NaAsNCl (R3m)

The starting structure is that of NaBiS2 (R-3m), with S replaced by equal parts of N and Cl and Bi replaced by As in one ordered arrangement.

Structure relaxed by r2SCAN in the program VASP. Also run on that structure: PBE (Quantum ESPRESSO). Relaxed separately: PBEsol (VASP) and the machine-learned potential PET-MAD-S 1.6.

Computing times, on virtual CPUs of a shared server
Method | k-points | One run
r2SCAN (VASP) | 12×12×12 | not given
r2SCAN (GPAW) | 12×12×12 | 8.6 min on 8 CPUs
PBEsol (VASP) | 12×12×12 | not given
PBE (Quantum ESPRESSO) | 12×12×12 | not given
r2SCAN+D3(BJ) (VASP) | 12×12×12 | not given
PET-MAD-S 1.6 | n/a | under 1 s on 1 CPU
One run is the wall time to compute the 4-atom cell from scratch, at fixed geometry with those k-points, plus any analysis of its bands, orbitals and charges, which differs between methods.

A machine-learned potential finds that this structure, once disturbed, distorts and gains at least 210 meV per atom.

Property | r2SCAN | PBEsol | PET-MAD-S 1.6 | PBE
Band gap (eV) | 1.34 | 1.14 | n/a | 1.14
Formation energy (eV/atom) | −0.401 | −0.371 | −0.392 | n/a
Volume per atom (Å³) | 15.97 | 15.75 | 16.08 | n/a
Harmonic-mean electron mass (m_e) | 0.534 | 0.532 | n/a | n/a
Harmonic-mean hole mass (m_e) | 0.70 | 0.67 | n/a | n/a

In r2SCAN the gap is indirect. Local-orbital PBEsol in the program CP2K has no result, as it failed a test of convergence.

At 0 K, PET-MAD-S 1.6 finds it unstable against strain.

The crystal is trigonal, R3m (No. 160, hexagonal axes), with a = 3.308 Å, c = 20.219 Å. Its sites are N 3a (0, 0, 0.2629); Na 3a (0, 0, 0.5082); Cl 3a (0, 0, 0.7538); As 3a (0, 0, 0.9751). As has 3 N at 2.12 Å.